Computed properties of Ag2BiPO6 (C2/m)

This crystal was modelled from Ag2VPO6 (C2/m) by replacing V by Bi.

Structure relaxed by HSE06 in the program VASP. Also run on that structure: MS0 (VASP). Relaxed separately: r2SCAN (VASP) and the machine-learned potential PET-MAD-S 1.6.

Computing times, on virtual CPUs of a shared Intel Xeon server
Method | k-points | One run
HSE06 (VASP) | 2×2×2 | 8 min on 16 CPUs
r2SCAN (VASP) | 6×6×5 | 4.2 min on 12 CPUs
MS0 (VASP) | 6×6×5 | 3.6 min on 12 CPUs
MS2 (VASP) | 6×6×5 | 4.7 min on 12 CPUs
M06-SX (VASP) | 3×3×3 | 26 min on 16 CPUs
PET-MAD-S 1.6 | n/a | under 1 s on 1 CPU
One run is the wall time to compute the 20-atom cell from scratch, at fixed geometry with those k-points, plus any analysis of its bands, orbitals and charges, which differs between methods. Semilocal runs correct the energies, forces and stresses of HSE06 (VASP) for a coarse k-mesh, and a single run's time leaves them out.

A machine-learned potential finds that this structure, once disturbed, distorts and gains at least 22 meV per atom. Spin-orbit coupling is left out of the properties listed below, though the crystal holds Bi. The formation energy's elemental references include orthorhombic P. MS0 is the first meta-GGA “made simple”. MS0 typically makes a semiconductor's gap 0.6 eV too narrow. The HSE06 k-mesh is coarse, which can put its gap about 0.1 eV off.

The crystal is monoclinic, C2/m (No. 12), with a = 13.398 Å, b = 6.740 Å, c = 6.316 Å, β = 91.1°. Its sites are O 4i (0.1017, 0, 0.139), 4i (0.2652, 0, 0.334), 4i (0.6912, 0, 0.164), 4i (0.4660, 0, 0.298), 8j (0.1197, 0.182, 0.488); P 4i (0.1498, 0, 0.357); Bi 4i (0.3851, 0, 0.574); Ag 8j (0.3615, 0.257, 0.103).

Property | HSE06 | r2SCAN | PET-MAD-S 1.6 | MS0
Band gap (eV) | 1.67 | 0.36 | n/a | 0.56
Formation energy (eV/atom) | −1.141 | −1.230 | n/a | n/a
Volume per atom (Å³) | 14.26 | 13.81 | 13.90 | n/a

In HSE06 the valence edge is mainly Ag d and O p; the conduction edge is mainly O p and Bi s. The hybrid M06-SX in the program VASP disagrees on the band gap, giving 2.12 eV.

At 0 K, PET-MAD-S 1.6 finds it unstable, with imaginary vibration at the zone centre (down to 32i cm⁻¹).